Computed properties of Ru6Cu2IrCo6 (Cm)

This crystal was built from Ru2IrCo2 (R3m; itself made from Co by substitution) by replacing 66.7% of the Ir by Cu in an ordered pattern.

How was it computed?
Structure relaxed by PBEsol in our DFT code. Also run on that structure: the hybrid HSE06 (our DFT code). Relaxed separately: the machine-learned potential PET-OMat-S.

Computing times, on virtual CPUs of a shared AMD EPYC server
Method | k-points | One run
PBEsol (our DFT code) | 8×8×3 | 2.9 min on 2 CPUs
r2SCAN (VASP) | 8×8×3 | not given
HSE06 (our DFT code) | 8×8×3 | 4.2 min on 16 CPUs
PET-OMat-S | n/a | under 1 s on 1 CPU
One run is the wall time to compute the 15-atom cell from scratch, at fixed geometry with those k-points, plus any analysis of its bands, orbitals and charges, which differs between methods.

HSE06 tends to make a metal's bands too wide and its moments too large, so a GGA is often nearer to measurement. Bulk Ru6Cu2IrCo6 was computed with parallel spins. At its relaxed geometry under PBEsol, the lower of two antiparallel starts ends about 20 meV per magnetic atom lower, so the moment, gap and stability given are not the ground state's.

Where are the atoms?
Monoclinic, Cm (No. 8), with a = 4.483 Å, b = 7.765 Å, c = 10.500 Å, β = 98.2°
Co 4b (0.168, 0.165, 0.9986), 2a (0.663, 0, 0.9988), 4b (0.370, 0.164, 0.6030), 2a (0.864, 0, 0.6029)
Ru 4b (0.064, 0.334, 0.1933), 2a (0.066, 0, 0.1933), 4b (0.267, 0.333, 0.7995), 2a (0.266, 0, 0.7988)
Cu 4b (0.468, 0.333, 0.4056)
Ir 2a (0.469, 0, 0.4065)

What does the calculation predict?
Property | PBEsol | HSE06 | PET-OMat-S
Formation energy (eV/atom) | 0.214 | n/a | 0.207
Spin moment per atom (μB) | 0.44 | 1.32 | n/a
Volume per atom (Å³) | 12.06 | n/a | 12.57
Bulk modulus (GPa) | n/a | n/a | 198

It has no band gap in PBEsol, and the states at the Fermi level are mainly Co d and Ru d. It has none in HSE06 either.

What is known of its stability?
At 0 K, PET-OMat-S finds no imaginary vibration in a supercell of 60 atoms. In PBEsol it is unstable against its elements.